Relaxed structures: TiO2

In TiO2, one Ti atom in 16 was replaced by Fe or Te. All runs used one cell of 48 atoms, in which the atoms and the lattice relaxed.

Fe substituting for Ti in TiO2 (P21/c), 1 in 16, spin-polarized, relaxed in HSE06:
48
Lattice="3.9165 4.7735 4.9376 -3.9547 4.8891 -5.021 -5.6725 -4.8515 5.0493" pbc="T T T"
Fe -3.016 5.033 -3.395
O -4.24 3.574 -2.218
O -2.364 5.75 -1.842
Ti -3.578 2.166 -1.058
O -2.032 3.366 -0.706
O -0.321 1.347 -0.405
O -0.213 6.073 -0.283
O -5.017 1.167 -0.224
O -4.665 3.668 0.248
O 0.134 8.66 0.262
O -2.828 6.345 0.613
O -2.81 1.511 0.689
O -7.671 1.556 0.679
Ti -1.228 2.641 1.009
Ti -1.295 7.536 1.032
Ti -6.175 2.675 1.09
Ti -3.975 0.279 1.416
Ti -3.94 5.08 1.363
Ti 0.825 5.129 1.371
O -2.449 -0.918 1.833
O -2.441 3.893 1.765
O -7.228 -0.897 1.859
O -0.544 1.165 2.194
O -0.675 6.046 2.2
O -5.448 1.222 2.263
O -5.065 -1.276 2.735
O -0.271 3.527 2.674
O -5.118 3.563 2.779
O -3.27 5.684 3.134
O 1.495 5.7 3.13
O -3.256 0.889 3.178
Ti -1.75 4.521 3.515
Ti -6.477 -0.291 3.628
Ti -1.745 -0.321 3.599
Ti -4.411 2.142 3.887
Ti 0.369 2.149 3.884
Ti -4.412 -2.737 3.955
O -2.895 -1.537 4.333
O -2.884 3.291 4.289
O 1.943 3.278 4.273
O -1.086 1.159 4.697
O -5.487 -1.136 5.231
O -0.66 3.59 5.169
O -3.687 1.505 5.676
Ti -2.109 2.595 6.032
O -3.328 -0.915 6.819
O -1.478 1.152 7.176
Ti -2.607 -0.278 8.588

Fe substituting for Ti in TiO2 (P21/c), 1 in 16, spin-polarized, relaxed in PBEsol:
48
Lattice="3.9046 4.8031 4.9026 -3.934 4.8993 -4.9731 -5.6471 -4.8702 4.9963" pbc="T T T"
Fe -3.005 5.058 -3.39
O -4.187 3.567 -2.259
O -2.384 5.717 -1.774
Ti -3.574 2.173 -1.04
O -1.992 3.328 -0.757
O -0.331 1.326 -0.324
O -5.038 1.177 -0.156
O -0.244 6.08 -0.207
O -4.595 3.686 0.185
O 0.181 8.676 0.207
O -7.655 1.606 0.722
O -2.825 1.564 0.742
O -2.836 6.411 0.666
Ti -1.21 2.647 1.003
Ti -1.272 7.556 1.025
Ti -6.11 2.684 1.069
Ti -3.98 0.278 1.417
Ti -3.946 5.098 1.371
Ti 0.805 5.134 1.38
O -2.399 3.959 1.707
O -2.419 -0.874 1.762
O -7.174 -0.84 1.771
O -0.583 1.159 2.229
O -5.47 1.229 2.312
O -0.705 6.062 2.258
O -5.008 -1.277 2.643
O -0.219 3.541 2.595
O -5.039 3.58 2.683
O -3.27 0.854 3.208
O -3.274 5.671 3.167
O 1.473 5.675 3.169
Ti -1.706 -0.311 3.549
Ti -1.707 4.553 3.484
Ti -6.433 -0.281 3.579
Ti -4.408 -2.732 3.918
Ti -4.41 2.158 3.876
Ti 0.367 2.155 3.854
O -2.849 -1.583 4.236
O 1.971 3.245 4.186
O -2.844 3.265 4.205
O -1.109 1.166 4.723
O -5.415 -1.148 5.124
O -0.624 3.631 5.065
O -3.699 1.568 5.689
Ti -2.085 2.612 5.965
O -3.277 -0.865 6.704
O -1.511 1.171 7.183
Ti -2.565 -0.268 8.503

Fe substituting for Ti in TiO2 (P21/c), 1 in 16, spin-polarized, relaxed in r2SCAN:
48
Lattice="3.9322 4.7942 4.9632 -3.9695 4.9002 -5.0383 -5.6652 -4.8636 5.0431" pbc="T T T"
Fe -3.027 5.042 -3.419
O -4.233 3.579 -2.254
O -2.382 5.756 -1.834
Ti -3.587 2.178 -1.063
O -2.029 3.368 -0.726
O -0.33 1.346 -0.385
O -0.229 6.093 -0.256
O -5.045 1.179 -0.212
O -4.648 3.679 0.219
O 0.158 8.681 0.249
O -2.836 6.373 0.63
O -2.821 1.525 0.701
O -7.687 1.568 0.679
Ti -1.223 2.642 1.015
Ti -1.289 7.553 1.037
Ti -6.165 2.678 1.074
Ti -3.987 0.275 1.417
Ti -3.95 5.088 1.368
Ti 0.82 5.134 1.387
O -7.223 -0.885 1.827
O -2.443 -0.91 1.817
O -2.431 3.915 1.757
O -0.562 1.16 2.21
O -0.69 6.058 2.234
O -5.471 1.225 2.281
O -5.046 -1.273 2.707
O -0.242 3.541 2.663
O -5.09 3.583 2.749
O -3.26 0.89 3.194
O -3.272 5.699 3.155
O 1.499 5.711 3.161
Ti -1.729 4.549 3.522
Ti -6.468 -0.278 3.617
Ti -1.726 -0.309 3.593
Ti -4.411 2.162 3.896
Ti 0.382 2.16 3.895
Ti -4.411 -2.732 3.951
O -2.877 -1.546 4.319
O -2.869 3.3 4.283
O 1.966 3.283 4.277
O -1.088 1.169 4.725
O -5.462 -1.14 5.209
O -0.635 3.613 5.163
O -3.685 1.524 5.699
Ti -2.093 2.605 6.039
O -3.304 -0.906 6.812
O -1.482 1.16 7.211
Ti -2.579 -0.265 8.595

Fe substituting for Ti in TiO2 (P21/c), 1 in 16, spin-polarized, relaxed in r2SCAN+rVV10:
48
Lattice="3.9234 4.7924 4.9455 -3.9597 4.8915 -5.0142 -5.6371 -4.8558 5.007" pbc="T T T"
Fe -3.024 5.032 -3.405
O -4.204 3.572 -2.27
O -2.388 5.732 -1.813
Ti -3.579 2.18 -1.056
O -2.012 3.351 -0.739
O -0.336 1.334 -0.353
O -5.041 1.18 -0.192
O -0.243 6.081 -0.228
O -4.613 3.676 0.19
O 0.175 8.661 0.225
O -2.834 6.377 0.641
O -2.821 1.539 0.713
O -7.665 1.581 0.684
Ti -1.215 2.636 1.008
Ti -1.278 7.538 1.029
Ti -6.131 2.672 1.057
Ti -3.977 0.271 1.412
Ti -3.945 5.078 1.366
Ti 0.812 5.12 1.39
O -2.411 3.926 1.734
O -7.181 -0.868 1.79
O -2.423 -0.894 1.785
O -0.577 1.157 2.223
O -5.463 1.227 2.289
O -0.698 6.05 2.25
O -0.22 3.54 2.629
O -5.008 -1.269 2.664
O -5.047 3.584 2.702
O -3.254 0.879 3.193
O -3.264 5.684 3.155
O 1.489 5.691 3.169
Ti -1.708 4.554 3.501
Ti -6.432 -0.271 3.584
Ti -1.705 -0.299 3.564
Ti -4.393 -2.721 3.928
Ti -4.398 2.169 3.881
Ti 0.382 2.162 3.88
O -2.844 3.287 4.245
O 1.976 3.265 4.24
O -2.848 -1.555 4.274
O -1.091 1.17 4.725
O -0.615 3.618 5.115
O -5.417 -1.139 5.154
O -3.677 1.541 5.686
Ti -2.076 2.603 6
O -3.271 -0.886 6.754
O -1.484 1.165 7.198
Ti -2.549 -0.255 8.542

Te substituting for Ti in TiO2 (P21/c), 1 in 16, relaxed in HSE06:
48
Lattice="3.9733 4.8861 5.0081 -3.9696 4.8832 -5.0081 -5.7074 -4.8867 5.0066" pbc="T T T"
Te -3.011 5.13 -3.465
O -4.254 3.569 -2.249
O -2.371 5.792 -1.745
Ti -3.565 2.146 -1.086
O -2 3.335 -0.698
O -5.016 1.163 -0.229
O -4.625 3.72 0.214
O 0.206 3.641 0.259
O -7.617 1.615 0.695
O -2.84 1.556 0.715
O -2.862 6.441 0.703
Ti -1.331 7.574 1.042
Ti -1.313 2.742 1.101
Ti -6.069 2.758 1.081
Ti -3.972 0.286 1.44
Ti -4.01 5.149 1.414
Ti 0.836 5.16 1.431
O -2.413 -0.861 1.78
O -2.442 4.007 1.792
O -7.119 -0.919 1.856
O -0.641 6.149 2.247
O -5.44 1.297 2.286
O -0.677 1.397 2.383
O -5.041 3.66 2.67
O -0.246 3.708 2.738
O -4.998 -1.272 2.773
O -3.279 0.879 3.212
O -3.271 5.783 3.204
O 1.55 5.787 3.194
Ti -1.749 -0.274 3.59
Ti -1.733 4.629 3.583
Ti -6.453 -0.355 3.663
Ti -4.435 -2.727 3.916
Ti -4.471 2.189 3.912
Ti 0.34 2.259 3.966
O -2.851 -1.538 4.306
O -2.883 3.342 4.292
O 1.853 3.377 4.296
O -5.931 -3.701 4.651
O -5.874 1.066 4.786
O -1.097 1.184 4.814
O -5.619 3.479 5.024
O -0.676 3.678 5.234
O -3.722 1.568 5.708
Ti -2.108 2.632 6.038
O -3.285 -0.875 6.803
O -1.485 1.263 7.247
Ti -2.588 -0.294 8.576

Te substituting for Ti in TiO2 (P21/c), 1 in 16, relaxed in PBEsol:
48
Lattice="3.9532 4.8913 4.9701 -3.9542 4.8937 -4.9717 -5.6858 -4.8927 4.9751" pbc="T T T"
Te -3.053 5.12 -3.464
O -4.217 3.567 -2.286
O -2.387 5.777 -1.682
Ti -3.565 2.155 -1.057
O -1.975 3.323 -0.743
O -0.272 1.218 -0.276
O -5.037 1.169 -0.166
O -0.226 6.015 -0.157
O -4.581 3.72 0.165
O -7.616 1.661 0.711
O -2.853 1.6 0.754
O -2.876 6.493 0.754
Ti -1.31 7.578 1.041
Ti -6.041 2.744 1.064
Ti -1.276 2.74 1.066
Ti -3.981 0.278 1.431
Ti -4.007 5.145 1.418
Ti 0.82 5.166 1.425
O -2.387 -0.826 1.724
O -2.408 4.044 1.734
O -7.085 -0.877 1.793
O -5.47 1.281 2.33
O -0.678 6.146 2.301
O -0.745 1.376 2.418
O -4.998 3.649 2.621
O -0.197 3.686 2.644
O -4.965 -1.28 2.671
O -3.299 0.837 3.241
O -3.284 5.74 3.229
O 1.525 5.759 3.218
Ti -1.699 4.628 3.544
Ti -6.426 -0.312 3.615
Ti -1.727 -0.267 3.561
Ti -4.427 -2.721 3.889
Ti -4.45 2.191 3.897
Ti 0.342 2.239 3.937
O -2.827 -1.583 4.223
O -2.842 3.301 4.22
O 1.894 3.338 4.224
O -1.119 1.173 4.837
O -5.541 3.554 5.002
O -0.641 3.696 5.137
O -5.437 -1.211 5.155
O -3.724 1.608 5.717
Ti -2.077 2.643 6.008
O -3.251 -0.835 6.709
O -1.518 1.253 7.265
Ti -2.57 -0.28 8.505

Te substituting for Ti in TiO2 (P21/c), 1 in 16, relaxed in r2SCAN:
48
Lattice="3.9853 4.8983 5.0251 -3.9836 4.8991 -5.0273 -5.7029 -4.9008 5.0082" pbc="T T T"
Te -3.033 5.134 -3.483
O -4.244 3.583 -2.285
O -2.39 5.803 -1.743
Ti -3.577 2.162 -1.085
O -1.996 3.346 -0.723
O -5.042 1.171 -0.214
O -0.202 5.996 -0.195
O -4.612 3.724 0.185
O -7.633 1.63 0.69
O -2.851 1.572 0.726
O -2.872 6.469 0.714
Ti -1.32 7.587 1.041
Ti -1.295 2.738 1.086
Ti -6.07 2.753 1.068
Ti -3.983 0.276 1.435
Ti -4.012 5.153 1.411
Ti 0.833 5.17 1.438
O -7.125 -0.908 1.827
O -2.404 -0.855 1.763
O -2.428 4.025 1.774
O -5.468 1.286 2.306
O -0.659 6.16 2.279
O -0.709 1.388 2.407
O -4.991 -1.278 2.735
O -5.027 3.662 2.654
O -0.216 3.71 2.714
O -3.29 0.867 3.232
O -3.278 5.783 3.22
O 1.55 5.794 3.221
Ti -6.448 -0.333 3.649
Ti -1.737 -0.266 3.591
Ti -1.717 4.644 3.581
Ti -4.435 -2.727 3.919
Ti -4.467 2.2 3.915
Ti 0.348 2.261 3.971
O -2.84 -1.555 4.291
O -2.867 3.338 4.28
O 1.884 3.371 4.29
O -5.955 -3.69 4.684
O -1.103 1.182 4.844
O -5.589 3.518 5.032
O -5.472 -1.235 5.236
O -0.652 3.69 5.222
O -3.722 1.582 5.732
Ti -2.089 2.633 6.054
O -3.266 -0.865 6.794
O -1.491 1.256 7.287
Ti -2.569 -0.284 8.586

Te substituting for Ti in TiO2 (P21/c), 1 in 16, relaxed in r2SCAN+rVV10:
48
Lattice="3.9743 4.8885 5.002 -3.9733 4.8947 -5.0088 -5.6745 -4.8957 4.9796" pbc="T T T"
Te -3.032 5.122 -3.475
O -4.22 3.573 -2.301
O -2.394 5.782 -1.723
Ti -3.571 2.165 -1.076
O -1.98 3.334 -0.743
O -0.274 1.224 -0.298
O -5.039 1.17 -0.194
O -0.223 6.002 -0.171
O -4.58 3.715 0.157
O -7.616 1.646 0.692
O -2.85 1.585 0.736
O -2.87 6.476 0.725
Ti -6.04 2.739 1.048
Ti -1.305 7.568 1.029
Ti -1.275 2.723 1.066
Ti -3.972 0.268 1.427
Ti -3.995 5.136 1.404
Ti 0.828 5.157 1.435
O -2.383 -0.841 1.733
O -2.403 4.03 1.742
O -7.086 -0.887 1.79
O -5.462 1.279 2.312
O -0.67 6.145 2.293
O -0.725 1.379 2.413
O -4.993 3.651 2.617
O -4.961 -1.281 2.687
O -0.193 3.694 2.671
O -3.288 0.844 3.232
O -3.273 5.752 3.219
O 1.538 5.77 3.222
Ti -6.416 -0.318 3.617
Ti -1.721 -0.264 3.566
Ti -1.698 4.636 3.551
Ti -4.419 -2.717 3.898
Ti -4.445 2.2 3.895
Ti 0.35 2.255 3.954
O -2.814 -1.574 4.247
O -2.838 3.312 4.237
O 1.898 3.347 4.252
O -1.103 1.172 4.839
O -5.544 3.53 4.992
O -5.426 -1.224 5.176
O -0.631 3.685 5.17
O -3.711 1.596 5.719
Ti -2.068 2.622 6.021
O -3.233 -0.849 6.738
O -1.49 1.247 7.273
Ti -2.546 -0.277 8.535
